Relaxed structures: Ti2Rh4Ni2B

Films of Ti2Rh4Ni2B with (101) faces were cut to different thicknesses. Each has the bulk's composition, and bare surfaces. Indices refer to the conventional cell of the ordered crystal (I4/mmm). The in-plane lattice was held at the bulk's, and all atoms relaxed.

Ti2Rh4Ni2B (I4/mmm), relaxed in r2SCAN+rVV10:
{"group": "I4/mmm", "cell": {"a": 5.532, "c": 7.35}, "sites": [["B", "2a", 0, 0, 0], ["Ni", "4e", 0, 0, 0.2603], ["Rh", "8h", 0.242, 0.242, 0.5], ["Ti", "4d", 0, 0.5, 0.25]]}

The (101) surface of Ti2Rh4Ni2B (I4/mmm), 4.4 Å film, relaxed in r2SCAN:
9
Lattice="5.3834 0.0037 0 -2.5287 4.7525 0 0 0 15.2989" pbc="T T F"
Rh 2.558 0.02 6.507
Ni 1.191 2.52 6.544
Rh 4.04 2.489 6.507
Ti 5.19 0.12 6.767
B 2.533 1.714 7.649
Ti -0.123 3.309 8.532
Rh 1.026 0.94 8.792
Ni 3.875 0.909 8.755
Rh 2.508 3.408 8.792

The (101) surface of Ti2Rh4Ni2B (I4/mmm), 4.4 Å film, relaxed in PBEsol:
9
Lattice="5.3624 -0.0023 0 -2.5242 4.7312 0 0 0 15.2989" pbc="T T F"
Rh 2.538 0.015 6.516
Ni 1.175 2.511 6.549
Rh 4.019 2.482 6.516
Ti 5.161 0.118 6.748
B 2.521 1.703 7.649
Ti -0.118 3.287 8.551
Ni 3.868 0.895 8.75
Rh 1.024 0.924 8.783
Rh 2.505 3.391 8.783

The (101) surface of Ti2Rh4Ni2B (I4/mmm), 4.4 Å film, relaxed in r2SCAN+rVV10:
9
Lattice="5.3675 0.0046 0 -2.5204 4.7389 0 0 0 15.2989" pbc="T T F"
Rh 2.549 0.02 6.507
Ni 1.188 2.513 6.542
Rh 4.028 2.485 6.507
Ti 5.174 0.121 6.76
B 2.526 1.71 7.649
Ti -0.122 3.299 8.539
Rh 1.024 0.935 8.792
Ni 3.864 0.907 8.757
Rh 2.503 3.4 8.792

The (101) surface of Ti2Rh4Ni2B (I4/mmm), 8.8 Å film, relaxed in r2SCAN:
18
Lattice="5.3834 0.0037 0 -2.5287 4.7525 0 0 0 19.7125" pbc="T T F"
Rh 2.503 0.032 6.515
Rh 4.004 2.532 6.515
Ni 1.143 2.549 6.551
Ti 5.166 0.134 6.699
B 2.515 1.725 7.589
Ti -0.139 3.318 8.597
Rh 1.077 0.922 8.809
Ni 3.849 0.924 8.767
Rh 2.547 3.372 8.809
Rh -0.331 1.767 10.903
Ni -1.633 4.215 10.946
Rh 1.14 4.217 10.903
Ti 2.356 1.821 11.115
B -0.298 3.414 12.124
Ti 4.962 0.257 13.013
Rh 2.241 0.355 13.197
Ni 1.073 2.591 13.162
Rh 3.596 2.611 13.197

The (101) surface of Ti2Rh4Ni2B (I4/mmm), 8.8 Å film, relaxed in PBEsol:
18
Lattice="5.3624 -0.0023 0 -2.5242 4.7312 0 0 0 19.7125" pbc="T T F"
Rh 2.483 0.032 6.528
Rh 3.978 2.523 6.528
Ni 1.126 2.54 6.565
Ti 5.136 0.134 6.701
B 2.498 1.717 7.601
Ti -0.149 3.305 8.615
Rh 1.061 0.918 8.812
Ni 3.829 0.918 8.777
Rh 2.527 3.36 8.812
Rh -0.325 1.751 10.9
Ni -1.627 4.193 10.936
Rh 1.14 4.192 10.9
Ti 2.35 1.806 11.098
B -0.296 3.394 12.112
Ti 4.953 0.244 13.012
Ni 1.076 2.571 13.147
Rh 2.243 0.348 13.184
Rh 3.586 2.586 13.184

The (101) surface of Ti2Rh4Ni2B (I4/mmm), 8.8 Å film, relaxed in r2SCAN+rVV10:
18
Lattice="5.3675 0.0046 0 -2.5204 4.7389 0 0 0 19.7125" pbc="T T F"
Rh 2.497 0.031 6.521
Rh 3.994 2.526 6.521
Ni 1.142 2.541 6.554
Ti 5.152 0.134 6.697
B 2.508 1.721 7.594
Ti -0.137 3.309 8.605
Rh 1.074 0.919 8.814
Ni 3.839 0.922 8.77
Rh 2.542 3.364 8.814
Rh -0.331 1.762 10.899
Ni -1.628 4.204 10.942
Rh 1.136 4.207 10.899
Ti 2.348 1.817 11.107
B -0.297 3.404 12.119
Ti 4.946 0.257 13.015
Rh 2.234 0.355 13.191
Ni 1.069 2.585 13.159
Rh 3.584 2.605 13.191

The (101) surface of Ti2Rh4Ni2B (I4/mmm), 13.2 Å film, relaxed in r2SCAN:
27
Lattice="5.3834 0.0037 0 -2.5287 4.7525 0 0 0 24.1261" pbc="T T F"
Rh 2.525 0.021 6.505
Rh 4.023 2.518 6.505
Ni 1.158 2.54 6.554
Ti 5.17 0.132 6.68
B 2.536 1.713 7.58
Ti -0.132 3.314 8.599
Rh 1.086 0.92 8.803
Ni 3.854 0.922 8.779
Rh 2.553 3.365 8.803
Rh -0.33 1.766 10.911
Ni -1.652 4.226 10.944
Rh 1.141 4.217 10.911
Ti 2.368 1.813 11.009
B -0.317 3.425 12.063
Ti 4.91 0.288 13.117
Rh 2.225 0.332 13.215
Ni 1.018 2.624 13.182
Rh 3.608 2.637 13.215
Rh 0.809 1.177 15.323
Ni 3.424 1.18 15.347
Rh 2.196 3.489 15.323
Ti -0.502 3.536 15.527
B 4.742 0.388 16.546
Ti 2.108 1.969 17.446
Rh -0.63 2.076 17.621
Ni -1.792 4.31 17.572
Rh 0.726 4.336 17.621

The (101) surface of Ti2Rh4Ni2B (I4/mmm), 13.2 Å film, relaxed in PBEsol:
27
Lattice="5.3624 -0.0023 0 -2.5242 4.7312 0 0 0 24.1261" pbc="T T F"
Rh 2.493 0.028 6.525
Rh 3.986 2.516 6.525
Ni 1.13 2.538 6.577
Ti 5.131 0.137 6.693
B 2.509 1.71 7.601
Ti -0.15 3.306 8.623
Rh 1.063 0.921 8.815
Ni 3.825 0.92 8.796
Rh 2.525 3.358 8.815
Rh -0.333 1.755 10.915
Ni -1.652 4.208 10.944
Rh 1.133 4.197 10.915
Ti 2.355 1.803 11.008
B -0.32 3.408 12.063
Ti 4.893 0.28 13.118
Rh 2.218 0.33 13.211
Ni 1.013 2.608 13.182
Rh 3.59 2.617 13.211
Rh 0.822 1.164 15.311
Ni 3.422 1.162 15.33
Rh 2.198 3.456 15.311
Ti -0.489 3.51 15.503
B 4.738 0.372 16.526
Ti 2.117 1.946 17.433
Ni -1.769 4.278 17.549
Rh -0.608 2.057 17.601
Rh 0.737 4.298 17.601

The (101) surface of Ti2Rh4Ni2B (I4/mmm), 13.2 Å film, relaxed in r2SCAN+rVV10:
27
Lattice="5.3675 0.0046 0 -2.5204 4.7389 0 0 0 24.1261" pbc="T T F"
Rh 2.518 0.02 6.517
Rh 4.014 2.512 6.517
Ni 1.157 2.532 6.563
Ti 5.157 0.131 6.684
B 2.53 1.708 7.591
Ti -0.129 3.304 8.612
Rh 1.084 0.916 8.813
Ni 3.845 0.919 8.788
Rh 2.549 3.356 8.813
Rh -0.329 1.76 10.913
Ni -1.646 4.214 10.946
Rh 1.139 4.206 10.913
Ti 2.362 1.809 11.01
B -0.315 3.416 12.063
Ti 4.895 0.288 13.116
Rh 2.218 0.332 13.213
Ni 1.015 2.617 13.18
Rh 3.597 2.63 13.213
Rh 0.805 1.176 15.313
Ni 3.412 1.178 15.338
Rh 2.188 3.48 15.313
Ti -0.502 3.527 15.514
B 4.727 0.389 16.535
Ti 2.1 1.966 17.442
Rh -0.629 2.072 17.609
Ni -1.788 4.299 17.563
Rh 0.723 4.324 17.609

The (101) surface of Ti2Rh4Ni2B (I4/mmm), 17.7 Å film, relaxed in r2SCAN:
36
Lattice="5.3834 0.0037 0 -2.5287 4.7525 0 0 0 28.5396" pbc="T T F"
Rh 2.527 0.019 6.497
Ni 1.16 2.538 6.541
Rh 4.027 2.517 6.497
Ti 5.17 0.132 6.666
B 2.538 1.711 7.567
Ti -0.131 3.313 8.591
Rh 1.086 0.92 8.791
Ni 3.853 0.922 8.773
Rh 2.553 3.365 8.791
Rh -0.322 1.76 10.906
Ni -1.645 4.222 10.934
Rh 1.15 4.213 10.906
Ti 2.37 1.812 10.979
B -0.31 3.421 12.052
Ti 4.909 0.289 13.132
Rh 2.223 0.333 13.204
Ni 1.009 2.629 13.199
Rh 3.606 2.638 13.204
Rh 0.822 1.174 15.335
Ni 3.419 1.183 15.34
Rh 2.205 3.479 15.335
Ti -0.481 3.523 15.408
B 4.737 0.391 16.487
Rh -0.633 2.048 17.634
Ti 2.058 2 17.561
Ni -1.839 4.339 17.606
Rh 0.749 4.352 17.634
Rh 1.874 0.447 19.749
Rh 3.342 2.892 19.749
Ni 0.575 2.89 19.767
Ti 4.559 0.499 19.948
B 1.89 2.101 20.973
Ti -0.742 3.68 21.874
Rh 0.401 1.295 22.043
Ni 3.268 1.274 21.998
Rh 1.901 3.793 22.043

The (101) surface of Ti2Rh4Ni2B (I4/mmm), 17.7 Å film, relaxed in PBEsol:
36
Lattice="5.3624 -0.0023 0 -2.5242 4.7312 0 0 0 28.5396" pbc="T T F"
Rh 2.491 0.028 6.526
Rh 3.985 2.517 6.526
Ni 1.128 2.539 6.574
Ti 5.127 0.139 6.69
B 2.507 1.712 7.599
Ti -0.153 3.308 8.625
Rh 1.058 0.924 8.813
Ni 3.82 0.923 8.8
Rh 2.521 3.36 8.813
Rh -0.331 1.754 10.919
Ni -1.652 4.208 10.944
Rh 1.135 4.196 10.919
Ti 2.351 1.805 10.99
B -0.319 3.408 12.063
Ti 4.886 0.284 13.139
Rh 2.21 0.334 13.21
Ni 1 2.616 13.205
Rh 3.583 2.621 13.21
Rh 0.824 1.166 15.329
Ni 3.407 1.172 15.334
Rh 2.196 3.453 15.329
Ti -0.48 3.504 15.401
B 4.725 0.38 16.477
Ti 2.056 1.982 17.55
Rh -0.625 2.036 17.62
Ni -1.828 4.314 17.596
Rh 0.747 4.322 17.62
Rh 1.886 0.427 19.727
Ni 0.586 2.864 19.74
Rh 3.348 2.864 19.727
Ti 4.559 0.48 19.915
B 1.9 2.076 20.941
Ti -0.72 3.649 21.849
Ni 3.278 1.249 21.966
Rh 0.421 1.27 22.014
Rh 1.915 3.76 22.014

The (101) surface of Ti2Rh4Ni2B (I4/mmm), 17.7 Å film, relaxed in r2SCAN+rVV10:
36
Lattice="5.3675 0.0046 0 -2.5204 4.7389 0 0 0 28.5396" pbc="T T F"
Rh 2.524 0.016 6.515
Rh 4.02 2.509 6.515
Ni 1.163 2.528 6.557
Ti 5.161 0.129 6.676
B 2.535 1.705 7.585
Ti -0.125 3.301 8.611
Rh 1.087 0.914 8.807
Ni 3.847 0.917 8.788
Rh 2.552 3.354 8.807
Rh -0.319 1.753 10.914
Ni -1.637 4.209 10.942
Rh 1.15 4.2 10.914
Ti 2.366 1.806 10.987
B -0.306 3.41 12.059
Ti 4.896 0.288 13.136
Rh 2.217 0.333 13.208
Ni 1.009 2.621 13.203
Rh 3.596 2.63 13.208
Rh 0.819 1.172 15.331
Ni 3.407 1.181 15.337
Rh 2.198 3.47 15.331
Ti -0.48 3.514 15.403
B 4.722 0.392 16.481
Rh -0.634 2.045 17.625
Ti 2.049 1.996 17.553
Ni -1.835 4.328 17.597
Rh 0.745 4.341 17.625
Rh 1.864 0.448 19.733
Rh 3.328 2.888 19.733
Ni 0.568 2.885 19.751
Ti 4.541 0.501 19.929
B 1.88 2.098 20.955
Ti -0.745 3.674 21.863
Rh 0.395 1.293 22.025
Ni 3.253 1.274 21.982
Rh 1.892 3.786 22.025
